Relaxed structures: Ga2O3

In Ga2O3, every Ga atom was replaced by Al or In. Each began in the structure of Ga2O3, and the atoms and the lattice relaxed within its symmetry.

Ga2O3 (R3m), relaxed in SCAN+rVV10 (VASP):
{"group": "R3m", "cell": {"a": 3.141, "c": 17.852}, "sites": [["Ga", "3a", 0, 0, 0.4998], ["Ga", "3a", 0, 0, 0.9996], ["O", "3a", 0, 0, 0.1116], ["O", "3a", 0, 0, 0.6648], ["O", "3a", 0, 0, 0.886]]}

Ga2O3 (R3m), relaxed in SCAN (VASP):
{"group": "R3m", "cell": {"a": 3.144, "c": 17.867}, "sites": [["Ga", "3a", 0, 0, 0.4995], ["Ga", "3a", 0, 0, 0.9991], ["O", "3a", 0, 0, 0.1117], ["O", "3a", 0, 0, 0.6653], ["O", "3a", 0, 0, 0.8861]]}

Ga2O3 (R3m), relaxed in LDA (CP2K):
{"group": "R3m", "cell": {"a": 3.141, "c": 17.744}, "sites": [["Ga", "3a", 0, 0, 0.0001], ["Ga", "3a", 0, 0, 0.4999], ["O", "3a", 0, 0, 0.1142], ["O", "3a", 0, 0, 0.3358], ["O", "3a", 0, 0, 0.8883]]}

Al2O3 (R3m), relaxed in SCAN+rVV10 (VASP):
{"group": "R3m", "cell": {"a": 2.996, "c": 17.268}, "sites": [["Al", "3a", 0, 0, 0.4999], ["Al", "3a", 0, 0, 0.9995], ["O", "3a", 0, 0, 0.1109], ["O", "3a", 0, 0, 0.665], ["O", "3a", 0, 0, 0.8866]]}

Al2O3 (R3m), relaxed in SCAN (VASP):
{"group": "R3m", "cell": {"a": 2.997, "c": 17.282}, "sites": [["Al", "3a", 0, 0, 0.0005], ["Al", "3a", 0, 0, 0.5001], ["O", "3a", 0, 0, 0.1135], ["O", "3a", 0, 0, 0.335], ["O", "3a", 0, 0, 0.8891]]}

Al2O3 (R3m), relaxed in LDA (CP2K):
{"group": "R3m", "cell": {"a": 2.983, "c": 17.156}, "sites": [["Al", "3a", 0, 0, 0.0003], ["Al", "3a", 0, 0, 0.5001], ["O", "3a", 0, 0, 0.1134], ["O", "3a", 0, 0, 0.3352], ["O", "3a", 0, 0, 0.8892]]}

In2O3 (R3m), relaxed in r2SCAN (our DFT code):
{"group": "R3m", "cell": {"a": 3.507, "c": 18.906}, "sites": [["In", "3a", 0, 0, 0.4969], ["In", "3a", 0, 0, 0.9992], ["O", "3a", 0, 0, 0.1153], ["O", "3a", 0, 0, 0.3408], ["O", "3a", 0, 0, 0.886]]}

In2O3 (R3m), relaxed in PBEsol (Quantum ESPRESSO):
{"group": "R3m", "cell": {"a": 3.502, "c": 18.825}, "sites": [["In", "3a", 0, 0, 0.001], ["In", "3a", 0, 0, 0.5036], ["O", "3a", 0, 0, 0.1143], ["O", "3a", 0, 0, 0.6583], ["O", "3a", 0, 0, 0.8846]]}

In2O3 (R3m), relaxed in SCAN+rVV10 (VASP):
{"group": "R3m", "cell": {"a": 3.503, "c": 18.841}, "sites": [["In", "3a", 0, 0, 0.4974], ["In", "3a", 0, 0, 0.9995], ["O", "3a", 0, 0, 0.1154], ["O", "3a", 0, 0, 0.3401], ["O", "3a", 0, 0, 0.8859]]}

In2O3 (R3m), relaxed in SCAN (VASP):
{"group": "R3m", "cell": {"a": 3.504, "c": 18.908}, "sites": [["In", "3a", 0, 0, 0.4974], ["In", "3a", 0, 0, 0.9995], ["O", "3a", 0, 0, 0.1153], ["O", "3a", 0, 0, 0.34], ["O", "3a", 0, 0, 0.886]]}

In2O3 (R3m), relaxed in LDA (CP2K):
{"group": "R3m", "cell": {"a": 3.5, "c": 18.671}, "sites": [["In", "3a", 0, 0, 0.4954], ["In", "3a", 0, 0, 0.9983], ["O", "3a", 0, 0, 0.1154], ["O", "3a", 0, 0, 0.3439], ["O", "3a", 0, 0, 0.8851]]}

Al2O3 (R3m), held on the lattice of Ga2O3, relaxed in r2SCAN (our DFT code):
{"group": "R3m", "cell": {"a": 3.141, "c": 17.893}, "sites": [["Al", "3a", 0, 0, 0.4997], ["Al", "3a", 0, 0, 0.9997], ["O", "3a", 0, 0, 0.1145], ["O", "3a", 0, 0, 0.3353], ["O", "3a", 0, 0, 0.8889]]}

Al2O3 (R3m), held on the lattice of Ga2O3, relaxed in PBEsol (Quantum ESPRESSO):
{"group": "R3m", "cell": {"a": 3.155, "c": 17.886}, "sites": [["Al", "3a", 0, 0, 0.0002], ["Al", "3a", 0, 0, 0.5004], ["O", "3a", 0, 0, 0.1111], ["O", "3a", 0, 0, 0.6645], ["O", "3a", 0, 0, 0.8856]]}

Al2O3 (R3m), held on the lattice of Ga2O3, relaxed in SCAN+rVV10 (VASP):
{"group": "R3m", "cell": {"a": 3.141, "c": 17.856}, "sites": [["Al", "3a", 0, 0, 0], ["Al", "3a", 0, 0, 0.5002], ["O", "3a", 0, 0, 0.1112], ["O", "3a", 0, 0, 0.6647], ["O", "3a", 0, 0, 0.8856]]}

Al2O3 (R3m), held on the lattice of Ga2O3, relaxed in SCAN (VASP):
{"group": "R3m", "cell": {"a": 3.143, "c": 17.865}, "sites": [["Al", "3a", 0, 0, 0.0002], ["Al", "3a", 0, 0, 0.5003], ["O", "3a", 0, 0, 0.1112], ["O", "3a", 0, 0, 0.6647], ["O", "3a", 0, 0, 0.8855]]}

Al2O3 (R3m), held on the lattice of Ga2O3, relaxed in LDA (CP2K):
{"group": "R3m", "cell": {"a": 3.141, "c": 17.745}, "sites": [["Al", "3a", 0, 0, 0.0001], ["Al", "3a", 0, 0, 0.5003], ["O", "3a", 0, 0, 0.1112], ["O", "3a", 0, 0, 0.6645], ["O", "3a", 0, 0, 0.8857]]}
